Sc4HfN5 (Immm)

The starting structure is a calculated one from the Alexandria database (agm006104441).

Structure relaxed by r2SCAN in our DFT code. Relaxed separately: PBEsol (our DFT code) and the machine-learned potential PET-OMAD-S.

Computing times, on virtual CPUs of a shared AMD EPYC server
Method | k-points | One run
r2SCAN (our DFT code) | 10×10×10 | 2.1 min on 1 CPU
r2SCAN (VASP) | 10×10×10 | not given
PBEsol (our DFT code) | 10×10×10 | 74 s on 1 CPU
r2SCAN+SOC (our DFT code) | 10×10×10 | 2.6 min on 2 CPUs
HSE06 (our DFT code) | 10×10×10 | 67 s on 16 CPUs
PET-OMAD-S | n/a | under 1 s on 1 CPU
One run is the wall time to compute the 10-atom cell from scratch, at fixed geometry with those k-points, plus any analysis of its bands, orbitals and charges, which differs between methods.

The density of states is a broadened average over interpolated bands, and can be 20% or more from the value at the Fermi level itself.

{"space_group": "Immm (No. 71)", "abc_angstrom": [3.183, 4.492, 15.928], "angles": [90, 90, 90], "sites": [["N", "2d", 0, 0.5, 0], ["N", "4j", 0.5, 0, 0.0975], ["N", "4j", 0, 0.5, 0.2002], ["Sc", "4i", 0, 0, 0.2013], ["Sc", "4i", 0, 0, 0.3979], ["Hf", "2a", 0, 0, 0]]}

At 0 K, PBEsol finds no imaginary vibration at the zone centre.

Property | r2SCAN | PBEsol | PET-OMAD-S
Formation energy (eV/atom) | −2.200 | −2.100 | −2.130
Volume per atom (Å³) | 11.39 | 11.16 | 11.15
Bulk modulus (GPa) | n/a | 227 | 204
Density of states at E_F (states/eV per atom) | 0.14 | 0.14 | n/a
Shear modulus (GPa) | n/a | 177 | 174
Debye temperature from elasticity (K) | n/a | 774 | 765
Highest phonon at Γ (cm⁻¹) | n/a | 572 | 581

It has no band gap in r2SCAN, and the states at the Fermi level are mainly Sc d and Hf d. It has none in HSE06 either.